Relaxed structures: PbPTe3

In a sheet of PbPTe3, one P atom in 6 was replaced by S, As or Se. All runs used one cell of 30 atoms, in which the atoms and the in-plane lattice relaxed.

A sheet of PbPTe3, relaxed in r2SCAN (VASP):
30
Lattice="0 12.9293 0 -11.1971 -6.4647 0 0 0 16.9397" pbc="T T F"
Te -9.759 -4.819 6.595
Te -6.759 -2.068 6.595
Te -9.608 0.422 6.595
Te -2.144 0.422 6.595
Te -6.027 1.645 6.595
Te -10.491 4.397 6.595
Te -3.026 4.397 6.595
Te -5.876 6.887 6.595
Te -2.295 8.11 6.595
P -7.465 -4.31 7.335
P -3.732 2.155 7.335
P 0 8.62 7.335
Pb -3.732 -2.155 7.972
Pb -7.465 4.31 7.972
Pb 0 4.31 7.972
Pb -7.465 0 8.968
Pb 0 0 8.968
Pb -3.732 6.465 8.968
P -7.465 -4.31 9.604
P -3.732 2.155 9.604
P 0 8.62 9.604
Te -9.054 -2.577 10.344
Te -4.438 -0.087 10.344
Te -8.902 2.665 10.344
Te -1.438 2.665 10.344
Te -5.321 3.887 10.344
Te -8.171 6.377 10.344
Te -0.706 6.377 10.344
Te -5.17 9.129 10.344
Te -1.589 10.352 10.344

A sheet of PbPTe3, relaxed in PBEsol (VASP):
30
Lattice="0 12.68 0 -10.9812 -6.34 0 0 0 16.9397" pbc="T T F"
Te -9.635 -4.845 6.646
Te -6.699 -1.913 6.646
Te -9.289 0.418 6.646
Te -1.968 0.418 6.646
Te -5.975 1.495 6.646
Te -10.359 4.427 6.646
Te -3.039 4.427 6.646
Te -5.628 6.758 6.646
Te -2.314 7.835 6.646
P -7.321 -4.227 7.341
P -3.66 2.113 7.341
P 0 8.453 7.341
Pb -3.66 -2.113 7.843
Pb -7.321 4.227 7.843
Pb 0 4.227 7.843
Pb -7.321 0 9.097
Pb 0 0 9.097
Pb -3.66 6.34 9.097
P -7.321 -4.227 9.598
P -3.66 2.113 9.598
P 0 8.453 9.598
Te -9.013 -2.532 10.294
Te -4.282 -0.2 10.294
Te -8.667 2.731 10.294
Te -1.346 2.731 10.294
Te -5.353 3.808 10.294
Te -7.943 6.14 10.294
Te -0.622 6.14 10.294
Te -5.007 9.071 10.294
Te -1.692 10.148 10.294

S substituting for P in a sheet of PbPTe3, 1 in 6, spin-polarized, relaxed in r2SCAN (VASP):
30
Lattice="0 12.9838 0 -11.2443 -6.4919 0 0 0 16.9397" pbc="T T F"
Te -2.017 0.559 6.549
Te -6.003 1.467 6.549
Te -3.224 4.465 6.549
Te -10.318 -4.923 6.638
Te -6.601 -1.586 6.638
Te -5.57 6.51 6.638
Te -9.582 0.493 6.72
Te -10.629 4.439 6.72
Te -2.278 8.051 6.72
S -7.496 -4.328 7.097
P -3.748 2.164 7.316
P 0 8.656 7.477
Pb -7.522 4.257 7.959
Pb -0.048 4.386 7.959
Pb -3.674 10.833 7.959
Pb -7.524 0.025 9.113
Pb -3.712 6.504 9.113
Pb -0.008 12.947 9.113
P -7.496 -4.328 9.202
P -3.748 2.164 9.589
P 0 8.656 9.745
Te -9.095 -2.624 10.111
Te -8.173 6.419 10.111
Te -5.221 9.189 10.111
Te -4.391 -0.086 10.326
Te -1.478 2.732 10.326
Te -5.375 3.846 10.326
Te -8.992 2.824 10.474
Te -0.555 6.376 10.474
Te -1.697 10.276 10.474

S substituting for P in a sheet of PbPTe3, 1 in 6, spin-polarized, relaxed in PBEsol (VASP):
30
Lattice="0 12.7503 0 -11.0421 -6.3752 0 0 0 16.9397" pbc="T T F"
Te -1.938 0.469 6.635
Te -5.986 1.444 6.635
Te -3.118 4.462 6.635
Te -10.043 -4.911 6.681
Te -6.593 -1.598 6.681
Te -9.303 0.459 6.728
Te -10.469 4.464 6.728
Te -5.449 6.508 6.681
Te -2.312 7.827 6.728
S -7.361 -4.25 7.157
P -3.681 2.125 7.341
P 0 8.5 7.422
Pb -7.384 4.198 7.847
Pb -0.034 4.296 7.847
Pb -3.624 10.632 7.847
Pb -7.373 0.034 9.183
Pb -3.646 6.368 9.183
Pb -0.023 12.723 9.183
P -7.361 -4.25 9.31
P -3.681 2.125 9.597
P 0 8.5 9.677
Te -9.04 -2.557 10.131
Te -7.988 6.199 10.131
Te -5.055 9.108 10.131
Te -4.277 -0.189 10.28
Te -1.379 2.766 10.28
Te -5.387 3.798 10.28
Te -8.762 2.83 10.377
Te -0.53 6.173 10.377
Te -1.75 10.123 10.377

As substituting for P in a sheet of PbPTe3, 1 in 6, relaxed in r2SCAN (VASP):
30
Lattice="0 12.9413 0 -11.2075 -6.4706 0 0 0 16.9397" pbc="T T F"
Te -9.906 -4.845 6.547
Te -6.715 -1.94 6.547
Te -5.795 6.785 6.547
Te -9.603 0.437 6.61
Te -2.149 0.421 6.594
Te -6.033 1.651 6.594
Te -10.52 4.406 6.61
Te -3.026 4.399 6.594
Te -2.292 8.098 6.61
As -7.472 -4.314 7.249
P -3.736 2.157 7.334
P 0 8.628 7.355
Pb -11.206 -2.149 7.974
Pb -7.479 4.312 7.974
Pb -3.73 10.779 7.974
Pb -7.469 0.008 8.981
Pb -0.008 -0.001 8.981
Pb -3.731 6.464 8.981
P -7.472 -4.314 9.645
P -3.736 2.157 9.602
P 0 8.628 9.623
Te -4.431 -0.088 10.342
Te -1.445 2.677 10.342
Te -5.332 3.881 10.342
Te -9.064 -2.57 10.353
Te -8.917 2.681 10.362
Te -8.186 6.377 10.353
Te -0.691 6.382 10.362
Te -5.165 9.135 10.353
Te -1.599 10.349 10.362

As substituting for P in a sheet of PbPTe3, 1 in 6, relaxed in PBEsol (VASP):
30
Lattice="0 12.7022 0 -11.0004 -6.3511 0 0 0 16.9397" pbc="T T F"
Te -9.815 -4.867 6.597
Te -6.641 -1.768 6.597
Te -1.989 0.404 6.648
Te -5.989 1.521 6.648
Te -3.022 4.426 6.648
Te -5.544 6.636 6.597
Te -9.285 0.442 6.663
Te -10.407 4.44 6.663
Te -2.308 7.82 6.663
As -7.334 -4.234 7.207
P -3.667 2.117 7.34
P 0 8.468 7.367
Pb -10.983 -2.098 7.862
Pb -7.359 4.24 7.862
Pb -3.659 10.56 7.862
Pb -7.329 0.01 9.112
Pb -0.011 -0.001 9.112
Pb -3.661 6.342 9.112
P -7.334 -4.234 9.592
P -3.667 2.117 9.596
P 0 8.468 9.623
Te -9.018 -2.529 10.296
Te -4.278 -0.197 10.291
Te -8.693 2.745 10.321
Te -1.357 2.744 10.291
Te -5.365 3.804 10.291
Te -7.968 6.157 10.296
Te -0.61 6.156 10.321
Te -5.015 9.074 10.296
Te -1.698 10.153 10.321

Se substituting for P in a sheet of PbPTe3, 1 in 6, spin-polarized, relaxed in r2SCAN (VASP):
30
Lattice="0 12.9825 0 -11.2432 -6.4913 0 0 0 16.9397" pbc="T T F"
Te -10.261 -4.913 6.606
Te -6.62 -1.64 6.606
Te -2.1 0.471 6.576
Te -6.038 1.583 6.576
Te -3.105 4.438 6.576
Te -5.605 6.553 6.606
Te -9.582 0.494 6.689
Te -10.628 4.437 6.689
Te -2.276 8.051 6.689
Se -7.495 -4.328 7.016
P -3.748 2.164 7.317
P 0 8.655 7.446
Pb -7.523 4.288 7.954
Pb -0.021 4.372 7.954
Pb -3.699 10.815 7.954
Pb -7.504 0.042 9.081
Pb -3.707 6.477 9.081
Pb -0.033 12.954 9.081
P -7.495 -4.328 9.391
P -3.748 2.164 9.589
P 0 8.655 9.716
Te -9.082 -2.598 10.199
Te -8.2 6.417 10.199
Te -5.205 9.164 10.199
Te -4.398 -0.089 10.324
Te -1.472 2.727 10.324
Te -5.373 3.853 10.324
Te -8.982 2.795 10.445
Te -0.584 6.381 10.445
Te -1.677 10.297 10.445

Se substituting for P in a sheet of PbPTe3, 1 in 6, spin-polarized, relaxed in PBEsol (VASP):
30
Lattice="0 12.7506 0 -11.0423 -6.3753 0 0 0 16.9397" pbc="T T F"
Te -10.058 -4.921 6.602
Te -6.594 -1.58 6.602
Te -1.998 0.416 6.649
Te -6.002 1.522 6.649
Te -3.042 4.437 6.649
Te -5.433 6.501 6.602
Te -9.303 0.465 6.704
Te -10.474 4.462 6.704
Te -2.308 7.824 6.704
Se -7.362 -4.25 7.096
P -3.681 2.125 7.353
P 0 8.5 7.406
Pb -11.041 -2.091 7.86
Pb -7.392 4.235 7.86
Pb -3.653 10.607 7.86
Pb -7.362 0.031 9.146
Pb -0.026 -0.015 9.146
Pb -3.654 6.36 9.146
P -7.362 -4.25 9.483
P -3.681 2.125 9.608
P 0 8.5 9.66
Te -9.041 -2.538 10.22
Te -8.005 6.19 10.22
Te -5.039 9.099 10.22
Te -4.281 -0.192 10.288
Te -1.374 2.763 10.288
Te -5.387 3.804 10.288
Te -8.752 2.806 10.36
Te -0.556 6.176 10.36
Te -1.735 10.144 10.36
